Relaxed structures: CdZnIn4O8

One point defect at a time was put into CdZnIn4O8: O vacancy (next to 3 In and 1 Zn); In vacancy (6-fold site). The perfect cell has 28 atoms. Its lattice was held, and the atoms relaxed.

CdZnIn4O8 (C2/m), relaxed in r2SCAN+rVV10:
{"group": "C2/m", "cell": {"a": 10.977, "b": 6.429, "c": 6.318, "beta": 124.6}, "sites": [["Cd", "2a", 0, 0, 0], ["In", "4f", 0.25, 0.25, 0.5], ["In", "4i", 0.1165, 0.5, 0.864], ["O", "4i", 0.2458, 0, 0.7332], ["O", "4i", 0.249, 0.5, 0.7281], ["O", "8j", 0.0121, 0.2342, 0.2785], ["Zn", "2c", 0, 0, 0.5]]}

A neutral O vacancy (next to 3 In and 1 Zn) in CdZnIn4O8 (C2/m), 28-atom cell, relaxed in r2SCAN:
27
Lattice="1.9146 -3.2249 5.2135 1.9146 3.2249 5.2135 -9.0955 -3.2249 5.2131" pbc="T T T"
Zn -1.655 0 2.783
O -2.745 -1.494 3.657
O 0.12 0 3.876
In -5.361 -3.225 5.919
In 0.162 0 6
O -7.308 -3.225 6.634
O -4.452 -1.499 6.641
O -1.828 0 6.586
O 1.051 -1.742 6.682
O 1.051 1.742 6.682
In -2.652 -1.587 7.805
In -2.652 1.587 7.805
O -3.474 -3.225 8.94
O -0.831 -1.731 8.87
O -6.306 -4.947 8.967
O -6.306 -1.503 8.967
O -3.516 0 9.026
O 2.006 0 8.985
In -5.423 -3.225 9.701
In 0.059 0 9.93
Cd -1.68 -3.225 10.372
Cd 3.798 0 10.421
O -5.336 -3.225 11.797
O -2.538 -1.726 11.855
In -6.219 -4.828 13.039
Zn -3.487 -3.225 13.018
In -6.219 -1.622 13.039

A neutral O vacancy (next to 3 In and 1 Zn) in CdZnIn4O8 (C2/m), 28-atom cell, relaxed in PBEsol:
27
Lattice="1.9116 -3.2229 5.2056 1.9116 3.2229 5.2056 -9.0955 -3.2229 5.2102" pbc="T T T"
Zn -1.658 0 2.776
O -2.744 -1.485 3.658
O 0.115 0 3.864
In -5.356 -3.223 5.917
In 0.16 0 5.985
O -7.311 -3.223 6.62
O -4.45 -1.493 6.634
O -1.83 0 6.579
O 1.04 -1.749 6.67
O 1.04 1.749 6.67
In -2.655 -1.585 7.805
In -2.655 1.585 7.805
O -3.475 -3.223 8.941
O -0.832 -1.738 8.863
O -6.307 -4.952 8.957
O -6.307 -1.494 8.957
O -3.527 0 9.016
O 2.003 0 8.975
In -5.432 -3.223 9.689
In 0.052 0 9.911
Cd -1.68 -3.223 10.362
Cd 3.792 0 10.402
O -5.333 -3.223 11.785
O -2.538 -1.73 11.84
In -6.224 -4.824 13.021
Zn -3.492 -3.223 13.001
In -6.224 -1.622 13.021

A neutral O vacancy (next to 3 In and 1 Zn) in CdZnIn4O8 (C2/m), 28-atom cell, relaxed in r2SCAN+rVV10:
27
Lattice="1.9048 -3.2147 5.1994 1.9048 3.2147 5.1994 -9.0723 -3.2147 5.2075" pbc="T T T"
Zn -1.654 0 2.78
O -2.735 -1.495 3.656
O 0.119 0 3.869
In -5.353 -3.215 5.898
In 0.159 0 5.987
O -7.292 -3.215 6.624
O -4.45 -1.494 6.624
O -1.828 0 6.564
O 1.039 -1.741 6.668
O 1.039 1.741 6.668
In -2.645 -1.587 7.778
In 2.862 -1.598 7.808
In -2.645 1.587 7.778
In 2.862 1.598 7.808
O -3.47 -3.215 8.917
O -0.831 -1.719 8.855
O -6.291 -4.934 8.953
O -6.291 -1.495 8.953
O -3.513 0 8.996
O 1.987 0 8.966
In -5.411 -3.215 9.685
In 0.051 0 9.919
Cd -1.688 -3.215 10.345
Cd 3.779 0 10.394
O -5.33 -3.215 11.776
O -2.545 -1.721 11.823
Zn -3.483 -3.215 12.99

A neutral In vacancy (6-fold site) in CdZnIn4O8 (C2/m), 28-atom cell, spin-polarized, relaxed in r2SCAN:
27
Lattice="1.9146 -3.2249 5.2135 1.9146 3.2249 5.2135 -9.0955 -3.2249 5.2131" pbc="T T T"
Cd 0 0 0
In -4.548 -1.612 2.607
In 0.957 1.612 2.607
Zn -1.673 -0.069 2.705
O -2.687 -1.531 3.761
O -0.013 0.144 3.824
Cd -3.59 0 5.213
In -5.366 -3.172 5.912
In 0.105 0.004 5.86
O -7.331 -3.109 6.502
O 0.799 1.844 6.522
O -1.898 -3.225 6.583
O 1.041 -1.692 6.617
O -1.829 -0.005 6.62
O -4.481 -1.451 6.702
In -2.633 -1.612 7.82
O -0.785 -1.774 8.939
O -3.438 -3.22 9.02
O -6.307 -1.533 9.024
O -6.066 -5.069 9.118
O 2.065 -0.116 9.138
O -3.368 0 9.057
In 0.099 -0.053 9.729
In -5.371 -3.228 9.78
O -5.253 -3.369 11.816
O -2.579 -1.694 11.879
Zn -3.594 -3.156 12.935

A neutral In vacancy (6-fold site) in CdZnIn4O8 (C2/m), 28-atom cell, spin-polarized, relaxed in PBEsol:
27
Lattice="1.9116 -3.2229 5.2056 1.9116 3.2229 5.2056 -9.0955 -3.2229 5.2102" pbc="T T T"
Cd 0 0 0
In -4.548 -1.611 2.605
In 0.956 1.611 2.603
Zn -1.711 -0.047 2.671
O -2.704 -1.533 3.775
O -0.067 0.181 3.833
Cd -3.592 0 5.208
In -5.413 -3.186 5.9
In 0.12 0.064 5.875
O -7.358 -3.126 6.526
O 0.867 1.865 6.549
O -1.808 -3.218 6.606
O 1.031 -1.665 6.6
O -1.834 0.001 6.613
O -4.472 -1.473 6.675
In -2.636 -1.611 7.811
O -0.8 -1.75 8.947
O -3.438 -3.224 9.008
O -6.303 -1.558 9.022
O -3.465 -0.004 9.015
O -6.14 -5.088 9.073
O 2.086 -0.097 9.096
In -5.393 -3.287 9.747
In 0.141 -0.037 9.721
O -5.205 -3.404 11.788
O -2.568 -1.69 11.847
Zn -3.562 -3.176 12.95

A neutral In vacancy (6-fold site) in CdZnIn4O8 (C2/m), 28-atom cell, spin-polarized, relaxed in r2SCAN+rVV10:
27
Lattice="1.9048 -3.2147 5.1994 1.9048 3.2147 5.1994 -9.0723 -3.2147 5.2075" pbc="T T T"
Cd 0 0 0
In -4.536 -1.607 2.604
In 0.952 1.607 2.6
Zn -1.681 -0.067 2.688
O -2.685 -1.527 3.76
O -0.024 0.148 3.817
Cd -3.584 0 5.203
In -5.37 -3.166 5.896
In 0.106 0.009 5.85
O -7.325 -3.118 6.508
O 0.815 1.834 6.515
O -1.865 -3.213 6.58
O 1.027 -1.693 6.601
O -1.826 -0.004 6.608
O -4.474 -1.454 6.682
In -2.631 -1.607 7.803
O -0.789 -1.761 8.924
O -3.437 -3.211 8.998
O -6.29 -1.522 9.005
O -3.398 -0.002 9.026
O -6.078 -5.049 9.091
O 2.062 -0.097 9.098
In 0.107 -0.048 9.711
In -5.369 -3.223 9.756
O -5.239 -3.363 11.789
O -2.578 -1.688 11.846
Zn -3.582 -3.148 12.918
